Relaxed structures from a DFT study of Mn on Zn's site in ZnO (P63mc)

They can include metastable forms and reference structures, such as a clean host or a free molecule. Learned potentials proposed many of the starting structures, and made any amorphous part.

A periodic cell (MnO36Zn35, charge +3, atomic moments summing to 1.9 μB), relaxed in r2SCAN:
72
Lattice="9.7064 0 0 4.8532 8.406 0 0 0 10.4233" pbc="T T T"
Zn 3.322 1.922 0.016
Zn 6.408 1.922 0.014
Mn 9.708 1.869 0.003
Zn 8.019 4.725 0.023
Zn 11.417 4.714 0.017
Zn 6.486 7.382 0.023
Zn 12.958 7.386 0.017
Zn 9.721 7.479 0.037
O 9.71 1.863 1.728
O 3.231 1.871 1.954
O 6.479 1.871 1.954
O 4.856 4.67 1.957
O 8.093 4.661 1.959
O 11.325 4.659 1.955
O 6.469 7.476 1.96
O 9.71 7.471 1.995
O 12.951 7.474 1.956
Zn 1.714 0.879 2.643
Zn 4.854 0.931 2.627
Zn 7.988 0.874 2.644
Zn 3.249 3.741 2.63
Zn 6.458 3.74 2.628
Zn 9.707 3.84 2.645
Zn 4.854 6.522 2.629
Zn 8.094 6.538 2.633
Zn 11.323 6.535 2.627
O 1.615 0.942 4.571
O 4.86 0.944 4.588
O 8.104 0.942 4.57
O 3.239 3.737 4.589
O 6.486 3.734 4.588
O 9.714 3.728 4.574
O 4.86 6.55 4.588
O 8.091 6.538 4.593
O 11.337 6.537 4.588
Zn 3.252 1.879 5.217
Zn 6.47 1.876 5.219
Zn 9.714 1.871 5.204
Zn 4.866 4.676 5.2
Zn 8.088 4.677 5.222
Zn 11.343 4.678 5.219
Zn 6.478 7.466 5.22
Zn 9.718 7.478 5.203
Zn 12.949 7.465 5.219
O 3.226 1.86 7.213
O 6.478 1.86 7.215
O 9.704 1.86 7.206
O 4.855 4.668 7.178
O 8.099 4.661 7.217
O 11.314 4.66 7.215
O 6.473 7.479 7.216
O 9.709 7.47 7.18
O 12.943 7.476 7.214
Zn 1.622 0.928 7.716
Zn 8.079 0.925 7.715
Zn 9.706 3.734 7.715
Zn 4.851 0.917 7.786
Zn 3.249 3.74 7.781
Zn 6.458 3.739 7.785
Zn 4.854 6.521 7.785
Zn 8.102 6.541 7.785
Zn 11.312 6.539 7.787
O 4.863 0.929 9.784
O 3.24 3.736 9.769
O 6.493 3.738 9.773
O 11.328 6.544 9.785
O 4.868 6.555 9.773
O 8.114 6.55 9.781
O 8.277 1.046 9.877
O 1.437 1.062 9.88
O 9.724 3.513 9.871
Zn 4.867 4.676 10.414

A periodic cell (MnO36Zn35, charge +1, atomic moments summing to 3.8 μB), relaxed in r2SCAN:
72
Lattice="9.7064 0 0 4.8532 8.406 0 0 0 10.4233" pbc="T T T"
Zn 3.254 1.849 0.008
Zn 8.017 4.708 0.031
Zn 11.319 4.692 0.008
Zn 6.471 7.387 0.031
Zn 9.713 7.474 0.007
O 9.802 1.922 1.894
O 3.265 1.864 1.97
O 6.521 1.868 1.955
O 4.846 4.664 1.967
O 8.087 4.673 1.99
O 11.337 4.692 1.969
O 6.478 7.465 1.99
O 9.721 7.474 1.976
O 12.971 7.512 1.955
Zn 1.673 0.916 2.621
Zn 4.891 0.935 2.607
Zn 8.136 0.96 2.606
Zn 3.231 3.73 2.618
Zn 6.46 3.736 2.611
Zn 9.719 3.788 2.622
Zn 4.853 6.525 2.61
Zn 8.105 6.543 2.624
Zn 11.351 6.564 2.607
O 1.633 0.937 4.581
O 4.874 0.949 4.58
O 8.13 0.957 4.569
O 3.233 3.733 4.59
O 6.478 3.746 4.58
O 9.719 3.745 4.582
O 4.866 6.537 4.58
O 8.106 6.546 4.592
O 11.35 6.547 4.581
Zn 3.256 1.87 5.224
Zn 6.495 1.883 5.197
Zn 9.744 1.888 5.224
Zn 4.856 4.67 5.208
Zn 8.095 4.678 5.21
Zn 11.337 4.685 5.226
Zn 6.482 7.47 5.209
Zn 9.73 7.484 5.199
Zn 12.968 7.485 5.198
O 3.218 1.847 7.211
O 6.464 1.868 7.178
O 9.714 1.867 7.211
O 4.829 4.654 7.187
O 8.074 4.663 7.194
O 11.296 4.66 7.214
O 6.46 7.456 7.193
O 9.706 7.47 7.179
O 12.939 7.463 7.179
Zn 8.073 0.923 7.74
Zn 1.612 0.901 7.803
Zn 4.853 0.925 7.802
Zn 3.215 3.723 7.811
Zn 6.449 3.733 7.807
Zn 9.677 3.737 7.806
Zn 4.842 6.517 7.808
Zn 8.091 6.535 7.799
Zn 11.317 6.538 7.803
O 8.17 0.979 9.741
O 1.558 0.879 9.847
O 4.869 0.936 9.789
O 3.183 3.704 9.793
O 6.449 3.737 9.788
O 9.631 3.705 9.85
O 4.845 6.516 9.789
O 8.102 6.542 9.783
O 11.335 6.548 9.79
Zn 6.481 1.88 10.41
Mn 9.74 1.883 10.392
Zn 4.811 4.644 10.417
Zn 12.959 7.471 10.411

A periodic cell (MnO36Zn35, atomic moments summing to 4.7 μB), relaxed in r2SCAN:
72
Lattice="9.7064 0 0 4.8532 8.406 0 0 0 10.4233" pbc="T T T"
Zn 6.471 1.872 -0.001
Mn 9.725 1.871 -0.001
Zn 8.094 4.681 -0.001
Zn 12.946 7.467 0
O 3.237 1.866 1.973
O 6.472 1.867 1.976
O 9.707 1.863 2.042
O 4.854 4.668 1.973
O 8.091 4.667 1.977
O 11.324 4.667 1.974
O 6.473 7.47 1.976
O 9.708 7.47 1.973
O 12.942 7.469 1.977
Zn 1.629 0.925 2.622
Zn 4.853 0.93 2.604
Zn 8.076 0.924 2.622
Zn 3.235 3.733 2.603
Zn 6.469 3.733 2.605
Zn 9.706 3.741 2.623
Zn 4.852 6.534 2.605
Zn 8.091 6.535 2.605
Zn 11.322 6.534 2.603
O 1.631 0.936 4.594
O 4.864 0.936 4.578
O 8.095 0.936 4.594
O 3.247 3.741 4.577
O 6.478 3.74 4.579
O 9.717 3.743 4.595
O 4.861 6.54 4.579
O 8.098 6.541 4.58
O 11.331 6.543 4.578
Zn 3.253 1.877 5.204
Zn 6.478 1.874 5.208
Zn 9.718 1.872 5.211
Zn 4.863 4.674 5.211
Zn 8.095 4.676 5.208
Zn 11.341 4.678 5.205
Zn 6.48 7.471 5.208
Zn 9.716 7.476 5.209
Zn 12.951 7.472 5.209
O 3.245 1.872 7.178
O 6.467 1.87 7.182
O 9.708 1.865 7.193
O 4.853 4.668 7.187
O 8.082 4.67 7.182
O 11.332 4.673 7.179
O 6.471 7.462 7.183
O 9.706 7.47 7.185
O 12.942 7.464 7.183
Zn 1.631 0.926 7.792
Zn 4.853 0.93 7.816
Zn 8.078 0.926 7.8
Zn 3.234 3.733 7.816
Zn 6.468 3.733 7.819
Zn 9.707 3.745 7.793
Zn 4.851 6.534 7.818
Zn 8.088 6.534 7.819
Zn 11.321 6.535 7.817
O 1.684 0.908 9.764
O 4.864 0.935 9.79
O 8.049 0.909 9.771
O 3.246 3.741 9.793
O 6.48 3.739 9.795
O 9.717 3.798 9.764
O 4.862 6.542 9.795
O 8.1 6.541 9.792
O 11.331 6.544 9.791
Zn 3.261 1.875 10.419
Zn 4.864 4.675 10.42
Zn 11.341 4.684 10.419
Zn 6.486 7.466 10.422
Zn 9.716 7.476 10.419

A periodic cell (MnO36Zn35, charge +2, atomic moments summing to 2.9 μB), relaxed in r2SCAN:
72
Lattice="9.7064 0 0 4.8532 8.406 0 0 0 10.4233" pbc="T T T"
Zn 3.275 1.87 0.002
Zn 6.457 1.882 0.001
Zn 8.021 4.722 0.036
Zn 11.373 4.713 0.03
Zn 6.475 7.385 0.008
Zn 12.973 7.412 0.004
Zn 9.717 7.475 0.023
O 9.714 1.926 1.757
O 3.224 1.868 1.957
O 6.49 1.868 1.955
O 4.846 4.66 1.961
O 8.07 4.688 1.986
O 11.326 4.683 1.979
O 6.457 7.484 1.965
O 9.711 7.482 1.987
O 12.959 7.491 1.958
Zn 1.66 0.91 2.623
Zn 4.856 0.943 2.615
Zn 8.053 0.915 2.623
Zn 3.235 3.736 2.626
Zn 6.455 3.736 2.623
Zn 9.694 3.821 2.622
Zn 4.85 6.517 2.616
Zn 8.088 6.561 2.624
Zn 11.33 6.557 2.623
O 1.606 0.946 4.567
O 4.863 0.95 4.584
O 8.12 0.954 4.567
O 3.232 3.735 4.592
O 6.483 3.736 4.59
O 9.713 3.737 4.568
O 4.861 6.539 4.582
O 8.097 6.545 4.59
O 11.343 6.544 4.591
Zn 3.244 1.872 5.212
Zn 6.481 1.875 5.215
Zn 9.722 1.89 5.234
Zn 4.859 4.669 5.205
Zn 8.092 4.681 5.219
Zn 11.335 4.68 5.225
Zn 6.476 7.47 5.205
Zn 9.723 7.483 5.201
Zn 12.961 7.478 5.205
O 3.229 1.851 7.204
O 6.494 1.851 7.209
O 9.724 1.879 7.225
O 4.849 4.649 7.183
O 8.093 4.662 7.209
O 11.312 4.664 7.217
O 6.469 7.459 7.19
O 9.713 7.47 7.18
O 12.952 7.471 7.197
Zn 8.105 0.919 7.742
Zn 1.631 0.903 7.754
Zn 4.859 0.921 7.794
Zn 3.236 3.729 7.798
Zn 6.462 3.731 7.799
Zn 9.7 3.752 7.786
Zn 4.856 6.508 7.795
Zn 8.1 6.54 7.791
Zn 11.321 6.543 7.797
O 1.508 0.919 9.829
O 4.87 0.932 9.786
O 8.274 0.993 9.839
O 3.204 3.712 9.784
O 6.487 3.719 9.783
O 4.86 6.504 9.778
O 8.11 6.548 9.779
O 11.337 6.552 9.789
O 9.671 3.66 9.895
Mn 9.748 1.893 10.381
Zn 4.846 4.632 10.413

A periodic cell (MnO70Zn69, charge +3, atomic moments summing to 1.9 μB), relaxed in r2SCAN:
140
Lattice="9.7064 5.604 -5.2116 3.2355 11.208 5.2116 11.3242 -2.802 5.2116" pbc="T T T"
O 9.709 7.472 -3.509
O 8.108 4.684 -3.276
O 11.307 4.683 -3.269
Zn 6.473 3.725 -2.63
Zn 9.707 3.714 -2.6
Zn 7.999 6.485 -2.584
Zn 11.411 6.486 -2.581
O 6.477 3.741 -0.661
O 16.201 3.73 -0.657
O 8.108 6.548 -0.665
O 14.552 6.54 -0.653
O 11.312 6.554 -0.662
O 9.715 9.321 -0.662
O 11.324 12.132 -0.654
O 1.427 1.051 -0.573
O 9.709 3.747 -0.638
O 12.94 3.745 -0.646
O 12.943 9.34 -0.637
Zn 3.321 1.925 0.004
Zn 6.467 1.874 -0.026
Zn 9.695 1.879 -0.021
Zn 12.943 1.879 -0.031
Zn 4.878 4.683 -0.022
Zn 8.09 4.669 -0.006
Zn 11.327 4.676 -0.003
Zn 14.557 4.674 -0.03
Zn 17.713 4.718 -0.004
Zn 6.471 7.472 -0.005
Zn 9.71 7.473 0.02
Zn 12.949 7.482 0.008
Zn 16.155 7.484 -0.021
Zn 8.096 10.273 -0.003
Zn 11.338 10.274 0.008
Zn 14.568 10.277 -0.011
Zn 12.944 13.048 -0.022
O 3.211 1.877 1.941
O 6.45 1.874 1.947
O 16.197 1.877 1.945
O 1.613 4.643 1.942
O 4.843 4.663 1.946
O 14.572 4.676 1.947
O 17.817 4.678 1.939
O 19.414 7.45 1.942
O 9.718 13.082 1.946
O 4.836 -0.928 1.962
O 9.705 1.866 1.986
O 12.947 1.871 1.978
O 8.086 4.672 1.959
O 11.328 4.681 1.963
O 6.471 7.468 1.959
O 9.706 7.471 1.976
O 12.94 7.472 1.973
O 16.18 7.466 1.954
O 8.1 10.27 1.963
O 11.323 10.272 1.973
O 14.555 10.271 1.97
O 17.792 10.262 1.954
O 12.939 13.082 1.953
O 16.165 13.08 1.955
Zn 11.33 0.95 2.467
Zn 4.853 0.932 2.59
Zn 8.058 0.949 2.562
Zn 14.588 0.948 2.558
Zn 3.252 3.744 2.62
Zn 6.467 3.743 2.585
Zn 16.17 3.739 2.583
Zn 9.707 3.756 2.572
Zn 12.951 3.761 2.568
Zn 4.858 6.529 2.584
Zn 8.086 6.536 2.598
Zn 11.326 6.546 2.609
Zn 14.558 6.543 2.593
Zn 17.775 6.548 2.611
Zn 21.027 6.639 2.631
Zn 6.488 9.329 2.572
Zn 9.716 9.337 2.609
Zn 12.94 9.338 2.605
Zn 16.171 9.337 2.588
Zn 19.398 9.348 2.593
Zn 8.115 12.136 2.567
Zn 11.329 12.137 2.593
Zn 14.555 12.137 2.588
Zn 17.774 12.13 2.581
Zn 16.179 14.928 2.594
O 8.097 0.929 4.547
O 14.556 0.933 4.543
O 3.236 9.348 4.547
O 9.896 -1.759 4.637
O 11.332 0.717 4.633
O 6.477 3.735 4.559
O 9.727 3.717 4.554
O 12.928 3.713 4.552
O 16.185 3.737 4.552
O 4.857 6.541 4.558
O 8.09 6.539 4.57
O 11.327 6.535 4.587
O 14.56 6.528 4.577
O 17.807 6.533 4.574
O 9.705 9.344 4.587
O 12.939 9.337 4.595
O 16.183 9.329 4.582
O 19.422 9.333 4.564
O 6.464 9.367 4.554
O 8.06 12.14 4.551
O 11.316 12.146 4.577
O 17.788 12.137 4.569
O 14.553 12.152 4.581
O 21.039 12.163 4.554
Mn 11.324 -0.93 5.184
Zn 9.619 1.917 5.212
Zn 13.034 1.914 5.216
Zn 8.088 4.674 5.189
Zn 11.326 4.676 5.2
Zn 14.565 4.664 5.186
Zn 6.474 7.469 5.189
Zn 9.703 7.47 5.203
Zn 12.946 7.465 5.197
Zn 16.182 7.456 5.189
Zn 4.851 10.173 5.212
Zn 8.095 10.272 5.2
Zn 11.321 10.28 5.198
Zn 14.563 10.276 5.151
Zn 17.807 10.269 5.18
Zn 21.035 10.267 5.18
Zn 22.65 12.98 5.205
Zn 19.399 13.067 5.181
O 14.555 4.647 7.159
O 11.321 4.65 7.173
O 9.693 7.464 7.181
O 12.939 7.469 7.203
O 16.174 7.471 7.196
O 11.322 10.273 7.204
O 14.563 10.277 7.183
O 17.8 10.275 7.189
Zn 12.934 9.334 7.678
Zn 16.193 9.336 7.675
Zn 12.941 3.735 7.802
Zn 11.302 6.518 7.781
Zn 14.557 6.503 7.773
Zn 9.681 9.33 7.782

A periodic cell (MnO70Zn69, charge +1, atomic moments summing to 3.8 μB), relaxed in r2SCAN:
140
Lattice="9.7064 5.604 -5.2116 3.2355 11.208 5.2116 11.3242 -2.802 5.2116" pbc="T T T"
O 8.11 4.699 -3.267
O 9.783 7.515 -3.319
O 11.322 4.661 -3.22
Zn 9.7 3.725 -2.593
Zn 6.488 3.756 -2.619
Zn 11.363 6.516 -2.587
Zn 8.118 6.553 -2.618
O 8.106 6.547 -0.659
O 1.547 0.875 -0.569
O 6.467 3.743 -0.644
O 9.704 3.738 -0.621
O 12.95 3.73 -0.615
O 16.204 3.731 -0.644
O 11.322 6.538 -0.629
O 14.551 6.527 -0.636
O 9.706 9.337 -0.628
O 12.937 9.336 -0.636
O 11.312 12.138 -0.636
Zn 3.239 1.853 0.002
Zn 6.465 1.875 -0.014
Zn 9.698 1.87 0.007
Zn 12.942 1.866 0.019
Zn 4.842 4.661 -0.015
Zn 8.084 4.677 -0.004
Zn 11.329 4.667 0.006
Zn 14.577 4.66 -0.006
Zn 17.8 4.677 -0.031
Zn 6.474 7.462 -0.004
Zn 9.713 7.475 0.016
Zn 12.946 7.474 0.004
Zn 16.151 7.477 0.001
Zn 8.089 10.278 0.006
Zn 11.329 10.276 0.005
Zn 14.554 10.27 -0.001
Zn 12.935 13.049 0.001
O 17.831 4.668 1.946
O 4.844 -0.939 1.973
O 3.236 1.865 1.966
O 6.46 1.871 1.962
O 9.699 1.867 1.991
O 12.927 1.859 2.01
O 16.179 1.867 1.97
O 1.615 4.669 1.966
O 4.845 4.665 1.96
O 8.083 4.672 1.968
O 11.324 4.669 1.981
O 14.575 4.661 1.973
O 6.469 7.465 1.968
O 9.703 7.47 1.983
O 12.944 7.471 1.98
O 16.178 7.468 1.978
O 19.404 7.472 1.994
O 8.088 10.274 1.981
O 11.324 10.276 1.98
O 14.557 10.271 1.981
O 17.786 10.269 1.982
O 9.707 13.093 1.973
O 12.941 13.075 1.978
O 16.17 13.068 1.983
Zn 4.857 0.926 2.599
Zn 8.069 0.937 2.591
Zn 11.304 0.942 2.601
Zn 14.568 0.937 2.604
Zn 3.236 3.734 2.601
Zn 6.464 3.738 2.594
Zn 9.698 3.743 2.601
Zn 12.949 3.745 2.599
Zn 16.202 3.736 2.592
Zn 4.851 6.53 2.594
Zn 8.083 6.535 2.607
Zn 11.326 6.539 2.607
Zn 14.561 6.532 2.601
Zn 17.783 6.531 2.619
Zn 21.032 6.579 2.627
Zn 6.473 9.329 2.601
Zn 9.709 9.34 2.607
Zn 12.941 9.339 2.612
Zn 16.17 9.335 2.62
Zn 19.402 9.351 2.619
Zn 8.1 12.144 2.599
Zn 11.32 12.145 2.602
Zn 14.554 12.135 2.62
Zn 17.786 12.134 2.614
Zn 16.184 14.927 2.618
O 9.788 -1.821 4.521
O 8.066 0.933 4.571
O 11.235 0.894 4.646
O 14.523 0.911 4.585
O 6.463 3.732 4.574
O 9.694 3.742 4.58
O 12.928 3.719 4.579
O 16.181 3.726 4.568
O 4.848 6.531 4.573
O 8.085 6.534 4.582
O 11.324 6.536 4.584
O 14.562 6.527 4.58
O 17.796 6.532 4.59
O 3.225 9.32 4.57
O 6.472 9.323 4.58
O 9.706 9.34 4.584
O 12.949 9.343 4.596
O 16.179 9.335 4.601
O 19.413 9.348 4.596
O 8.071 12.138 4.579
O 11.318 12.149 4.58
O 14.557 12.145 4.602
O 17.792 12.139 4.598
O 21.043 12.165 4.568
Mn 11.353 -0.917 5.183
Zn 9.621 1.91 5.242
Zn 12.932 1.876 5.214
Zn 8.07 4.674 5.215
Zn 11.314 4.671 5.207
Zn 14.562 4.659 5.197
Zn 6.468 7.451 5.216
Zn 9.701 7.468 5.205
Zn 12.947 7.466 5.195
Zn 16.175 7.463 5.217
Zn 4.851 10.179 5.239
Zn 8.085 10.264 5.206
Zn 11.323 10.28 5.196
Zn 14.568 10.277 5.219
Zn 17.795 10.273 5.23
Zn 21.032 10.291 5.206
Zn 19.413 13.073 5.203
Zn 22.659 13.076 5.18
O 11.315 4.663 7.185
O 14.556 4.658 7.173
O 9.694 7.464 7.185
O 12.94 7.46 7.18
O 16.173 7.465 7.2
O 11.314 10.277 7.18
O 14.571 10.28 7.216
O 17.781 10.265 7.22
Zn 12.927 9.33 7.732
Zn 12.938 3.741 7.81
Zn 11.313 6.532 7.795
Zn 14.554 6.518 7.802
Zn 9.697 9.331 7.796
Zn 16.176 9.316 7.812

A periodic cell (MnO70Zn69, atomic moments summing to 4.7 μB), relaxed in r2SCAN:
140
Lattice="9.7064 5.604 -5.2116 3.2355 11.208 5.2116 11.3242 -2.802 5.2116" pbc="T T T"
O 8.091 4.673 -3.235
O 11.325 4.671 -3.236
O 9.706 7.471 -3.181
Zn 6.474 3.736 -2.607
Zn 9.708 3.739 -2.603
Zn 8.08 6.532 -2.582
Zn 11.331 6.529 -2.584
O 1.664 0.902 -0.647
O 6.476 3.739 -0.63
O 9.71 3.742 -0.625
O 12.939 3.738 -0.628
O 16.16 3.736 -0.638
O 8.088 6.538 -0.608
O 11.334 6.538 -0.61
O 14.561 6.543 -0.635
O 9.711 9.348 -0.61
O 12.944 9.342 -0.634
O 11.329 12.141 -0.636
Zn 3.255 1.863 -0.006
Zn 6.483 1.871 -0.002
Zn 9.712 1.874 0
Zn 12.95 1.873 0.006
Zn 4.86 4.673 -0.003
Zn 8.092 4.67 0.013
Zn 11.328 4.671 0.015
Zn 14.554 4.677 -0.002
Zn 17.774 4.669 -0.003
Zn 6.472 7.474 0.013
Zn 9.712 7.475 0.006
Zn 12.951 7.479 0.006
Zn 16.178 7.474 -0.002
Zn 8.091 10.276 0.014
Zn 11.334 10.279 0.006
Zn 14.56 10.275 0
Zn 12.944 13.076 -0.002
O 4.848 -0.935 1.972
O 3.23 1.864 1.973
O 6.469 1.868 1.975
O 9.698 1.867 1.974
O 12.949 1.872 1.98
O 16.184 1.871 1.975
O 1.613 4.666 1.973
O 4.849 4.667 1.974
O 8.082 4.667 1.986
O 11.322 4.667 1.989
O 14.564 4.674 1.975
O 17.799 4.669 1.977
O 6.465 7.469 1.986
O 9.706 7.471 1.983
O 12.947 7.476 1.983
O 16.184 7.474 1.978
O 19.415 7.47 1.977
O 8.085 10.274 1.988
O 11.33 10.277 1.982
O 14.562 10.276 1.98
O 17.793 10.272 1.979
O 9.711 13.078 1.975
O 12.947 13.08 1.977
O 16.176 13.074 1.979
Zn 4.852 0.932 2.597
Zn 8.083 0.931 2.602
Zn 11.323 0.946 2.591
Zn 14.567 0.938 2.605
Zn 3.232 3.733 2.598
Zn 6.463 3.733 2.605
Zn 9.7 3.732 2.607
Zn 12.947 3.74 2.607
Zn 16.178 3.738 2.604
Zn 4.847 6.533 2.604
Zn 8.084 6.536 2.603
Zn 11.328 6.539 2.603
Zn 14.565 6.54 2.603
Zn 17.799 6.537 2.61
Zn 21.03 6.546 2.627
Zn 6.465 9.336 2.607
Zn 9.71 9.342 2.603
Zn 12.945 9.343 2.609
Zn 16.178 9.34 2.612
Zn 19.411 9.338 2.605
Zn 8.095 12.145 2.607
Zn 11.328 12.146 2.602
Zn 14.56 12.142 2.612
Zn 17.795 12.14 2.604
Zn 16.176 14.94 2.606
O 9.657 -1.895 4.563
O 8.088 0.933 4.581
O 14.562 0.934 4.584
O 11.321 0.987 4.565
O 6.466 3.735 4.582
O 9.697 3.749 4.582
O 16.183 3.738 4.582
O 12.951 3.752 4.582
O 4.85 6.535 4.581
O 8.087 6.536 4.58
O 11.326 6.54 4.58
O 14.568 6.544 4.579
O 17.802 6.538 4.587
O 3.234 9.34 4.581
O 6.479 9.323 4.582
O 9.71 9.34 4.58
O 12.948 9.343 4.588
O 16.183 9.344 4.591
O 19.413 9.335 4.583
O 8.108 12.14 4.582
O 11.334 12.146 4.578
O 14.566 12.144 4.592
O 17.796 12.143 4.582
O 21.021 12.128 4.574
Mn 11.325 -0.937 5.209
Zn 9.694 1.885 5.209
Zn 12.949 1.886 5.206
Zn 8.079 4.673 5.212
Zn 11.322 4.671 5.205
Zn 14.569 4.678 5.209
Zn 6.469 7.461 5.211
Zn 9.705 7.471 5.204
Zn 12.947 7.471 5.204
Zn 16.185 7.474 5.212
Zn 4.863 10.253 5.209
Zn 8.089 10.27 5.205
Zn 11.327 10.279 5.203
Zn 14.565 10.276 5.221
Zn 17.804 10.279 5.217
Zn 21.034 10.266 5.209
Zn 19.416 13.079 5.208
Zn 22.636 13.058 5.207
O 11.321 4.665 7.184
O 14.558 4.669 7.187
O 9.704 7.47 7.183
O 12.94 7.465 7.179
O 16.173 7.466 7.186
O 11.317 10.277 7.179
O 14.557 10.273 7.202
O 17.801 10.279 7.191
Zn 12.94 3.735 7.808
Zn 11.321 6.533 7.807
Zn 14.555 6.535 7.814
Zn 9.702 9.338 7.807
Zn 12.926 9.331 7.799
Zn 16.187 9.333 7.801

A periodic cell (MnO70Zn69, charge +2, atomic moments summing to 2.9 μB), relaxed in r2SCAN:
140
Lattice="9.7064 5.604 -5.2116 3.2355 11.208 5.2116 11.3242 -2.802 5.2116" pbc="T T T"
O 9.711 7.511 -3.475
O 8.108 4.687 -3.259
O 11.31 4.669 -3.254
Zn 6.478 3.733 -2.62
Zn 9.706 3.712 -2.596
Zn 8.051 6.519 -2.607
Zn 11.358 6.502 -2.61
O 8.109 6.547 -0.67
O 11.305 6.548 -0.672
O 14.551 6.527 -0.651
O 9.708 9.322 -0.66
O 1.499 0.91 -0.593
O 6.469 3.738 -0.649
O 9.707 3.74 -0.629
O 12.945 3.738 -0.631
O 16.219 3.731 -0.643
O 12.943 9.331 -0.643
O 11.321 12.13 -0.641
Zn 3.262 1.87 -0.011
Zn 6.465 1.871 -0.02
Zn 9.7 1.872 -0.003
Zn 12.944 1.874 0.004
Zn 4.852 4.662 -0.019
Zn 8.086 4.671 -0.007
Zn 11.328 4.676 -0.004
Zn 14.572 4.661 -0.021
Zn 17.77 4.7 -0.004
Zn 6.471 7.463 -0.008
Zn 9.708 7.475 0.02
Zn 12.944 7.468 -0.006
Zn 16.156 7.473 -0.018
Zn 8.094 10.276 -0.004
Zn 11.334 10.264 -0.002
Zn 14.564 10.265 -0.006
Zn 12.946 13.039 -0.002
O 3.206 1.865 1.944
O 4.844 -0.937 1.969
O 6.453 1.867 1.956
O 9.701 1.871 1.991
O 12.935 1.868 2.001
O 16.186 1.868 1.963
O 1.608 4.656 1.961
O 4.843 4.658 1.952
O 8.084 4.672 1.96
O 11.326 4.68 1.966
O 14.572 4.669 1.957
O 17.816 4.675 1.95
O 6.471 7.46 1.959
O 9.704 7.47 1.979
O 12.939 7.47 1.966
O 16.174 7.471 1.962
O 19.398 7.476 1.969
O 8.099 10.27 1.967
O 11.326 10.268 1.97
O 14.557 10.269 1.976
O 17.785 10.275 1.972
O 9.716 13.082 1.963
O 12.944 13.071 1.973
O 16.165 13.077 1.971
Zn 4.843 0.931 2.587
Zn 8.065 0.944 2.578
Zn 14.573 0.941 2.587
Zn 11.313 0.96 2.552
Zn 3.241 3.735 2.604
Zn 6.467 3.738 2.587
Zn 16.178 3.734 2.591
Zn 9.703 3.755 2.586
Zn 12.948 3.757 2.584
Zn 4.856 6.525 2.588
Zn 8.084 6.534 2.605
Zn 11.327 6.545 2.609
Zn 14.556 6.539 2.593
Zn 17.773 6.546 2.613
Zn 21.014 6.607 2.614
Zn 6.487 9.323 2.58
Zn 9.715 9.338 2.609
Zn 12.943 9.336 2.608
Zn 16.172 9.337 2.608
Zn 19.399 9.362 2.607
Zn 8.11 12.136 2.582
Zn 11.328 12.133 2.599
Zn 14.56 12.13 2.614
Zn 17.779 12.142 2.601
Zn 16.177 14.931 2.604
O 9.884 -1.792 4.62
O 8.089 0.929 4.561
O 14.524 0.916 4.57
O 6.473 3.728 4.564
O 9.708 3.744 4.564
O 12.927 3.724 4.565
O 16.181 3.724 4.562
O 4.856 6.527 4.565
O 8.089 6.537 4.577
O 11.33 6.542 4.587
O 14.56 6.527 4.575
O 17.804 6.529 4.579
O 3.234 9.318 4.559
O 6.477 9.334 4.561
O 9.713 9.343 4.588
O 12.954 9.344 4.598
O 16.184 9.333 4.596
O 19.417 9.345 4.583
O 8.064 12.135 4.565
O 11.319 12.143 4.583
O 14.559 12.147 4.6
O 17.793 12.143 4.588
O 21.053 12.168 4.569
O 11.265 0.848 4.66
Mn 11.36 -0.91 5.152
Zn 9.626 1.927 5.223
Zn 12.972 1.907 5.223
Zn 8.076 4.675 5.205
Zn 11.319 4.679 5.205
Zn 14.565 4.662 5.192
Zn 6.469 7.456 5.205
Zn 9.703 7.47 5.206
Zn 12.95 7.47 5.201
Zn 16.182 7.456 5.195
Zn 4.858 10.173 5.21
Zn 8.091 10.263 5.203
Zn 11.329 10.277 5.205
Zn 14.574 10.279 5.201
Zn 17.8 10.275 5.214
Zn 21.039 10.277 5.196
Zn 22.67 13.022 5.209
Zn 19.413 13.067 5.196
O 14.557 4.649 7.165
O 11.321 4.665 7.182
O 9.697 7.468 7.187
O 12.947 7.472 7.2
O 16.177 7.456 7.188
O 11.334 10.27 7.207
O 14.576 10.285 7.222
O 17.792 10.269 7.21
Zn 12.947 9.332 7.726
Zn 12.939 3.74 7.81
Zn 11.312 6.533 7.796
Zn 14.561 6.505 7.788
Zn 9.695 9.334 7.795
Zn 16.196 9.309 7.751
